Relaxed structures: SnGe6Si

Biaxial strain was applied to SnGe6Si in the (001) plane. Positive strain is tensile. Indices refer to the conventional cell of the ordered crystal (Cm). The atoms and the rest of the lattice relaxed, so that the only stress is the imposed one.

SnGe6Si (Cm), relaxed in LDA (VASP):
{"group": "Cm", "cell": {"a": 15.029, "b": 4.043, "c": 7.0, "beta": 117.53}, "sites": [["Ge", "2a", 0.0309, 0, 0.3702], ["Ge", "2a", 0.2185, 0, 0.5553], ["Ge", "2a", 0.2253, 0.5, 0.0566], ["Ge", "2a", 0.2797, 0.5, 0.4462], ["Ge", "2a", 0.2852, 0, 0.9527], ["Ge", "2a", 0.4695, 0, 0.1479], ["Si", "2a", 0.4607, 0.5, 0.614], ["Sn", "2a", 0.0302, 0.5, 0.857]]}

SnGe6Si (Cm), -3% biaxial strain in the (001) plane, relaxed in PBEsol (GPAW):
{"group": "Cm", "cell": {"a": 14.646, "b": 3.94, "c": 7.082, "beta": 115.98}, "sites": [["Ge", "2a", 0.03, 0.5, 0.8534], ["Ge", "2a", 0.2147, 0.5, 0.0493], ["Ge", "2a", 0.2208, 0, 0.5562], ["Ge", "2a", 0.275, 0, 0.9384], ["Ge", "2a", 0.2814, 0.5, 0.4395], ["Ge", "2a", 0.4686, 0.5, 0.6308], ["Si", "2a", 0.0394, 0, 0.3876], ["Sn", "2a", 0.4701, 0, 0.1448]]}

SnGe6Si (Cm), -1.5% biaxial strain in the (001) plane, relaxed in PBEsol (GPAW):
{"group": "Cm", "cell": {"a": 14.872, "b": 4.001, "c": 7.056, "beta": 116.78}, "sites": [["Ge", "2a", 0.0311, 0, 0.3698], ["Ge", "2a", 0.2186, 0, 0.5577], ["Ge", "2a", 0.2251, 0.5, 0.0589], ["Ge", "2a", 0.2795, 0.5, 0.445], ["Ge", "2a", 0.2852, 0, 0.9515], ["Ge", "2a", 0.4697, 0, 0.1472], ["Si", "2a", 0.4609, 0.5, 0.6139], ["Sn", "2a", 0.03, 0.5, 0.8562]]}

SnGe6Si (Cm), +1.5% biaxial strain in the (001) plane, relaxed in PBEsol (GPAW):
{"group": "Cm", "cell": {"a": 15.087, "b": 4.123, "c": 7.009, "beta": 116.58}, "sites": [["Ge", "2a", 0.0307, 0.5, 0.2093], ["Ge", "2a", 0.2149, 0.5, 0.3839], ["Ge", "2a", 0.2199, 0, 0.8876], ["Ge", "2a", 0.2751, 0, 0.6043], ["Ge", "2a", 0.2815, 0.5, 0.1161], ["Ge", "2a", 0.4692, 0.5, 0.3087], ["Si", "2a", 0.0388, 0, 0.6934], ["Sn", "2a", 0.4699, 0, 0.7967]]}

SnGe6Si (Cm), +3% biaxial strain in the (001) plane, relaxed in PBEsol (GPAW):
{"group": "Cm", "cell": {"a": 15.029, "b": 4.184, "c": 6.985, "beta": 115.26}, "sites": [["Ge", "2a", 0.031, 0.5, 0.21], ["Ge", "2a", 0.215, 0.5, 0.3854], ["Ge", "2a", 0.2195, 0, 0.8887], ["Ge", "2a", 0.2751, 0, 0.6023], ["Ge", "2a", 0.2816, 0.5, 0.114], ["Ge", "2a", 0.4694, 0.5, 0.309], ["Si", "2a", 0.0387, 0, 0.694], ["Sn", "2a", 0.4698, 0, 0.7967]]}

SnGe6Si (Cm), +3% biaxial strain in the (001) plane, relaxed in LDA (VASP):
{"group": "Cm", "cell": {"a": 14.959, "b": 4.164, "c": 6.949, "beta": 115.24}, "sites": [["Ge", "2a", 0.031, 0.5, 0.2102], ["Ge", "2a", 0.2148, 0.5, 0.3853], ["Ge", "2a", 0.2196, 0, 0.8889], ["Ge", "2a", 0.2749, 0, 0.6019], ["Ge", "2a", 0.2817, 0.5, 0.1142], ["Ge", "2a", 0.4694, 0.5, 0.3091], ["Si", "2a", 0.0391, 0, 0.6938], ["Sn", "2a", 0.4696, 0, 0.7966]]}

SnGe6Si (Cm), +3% biaxial strain in the (001) plane, other dimensions held, relaxed in PBEsol (GPAW):
{"group": "Cm", "cell": {"a": 15.292, "b": 4.184, "c": 7.078, "beta": 116.38}, "sites": [["Ge", "2a", 0.0312, 0.5, 0.2099], ["Ge", "2a", 0.2151, 0.5, 0.3845], ["Ge", "2a", 0.2193, 0, 0.8869], ["Ge", "2a", 0.2753, 0, 0.6045], ["Ge", "2a", 0.2814, 0.5, 0.1155], ["Ge", "2a", 0.4694, 0.5, 0.3087], ["Si", "2a", 0.0384, 0, 0.6934], ["Sn", "2a", 0.47, 0, 0.7967]]}
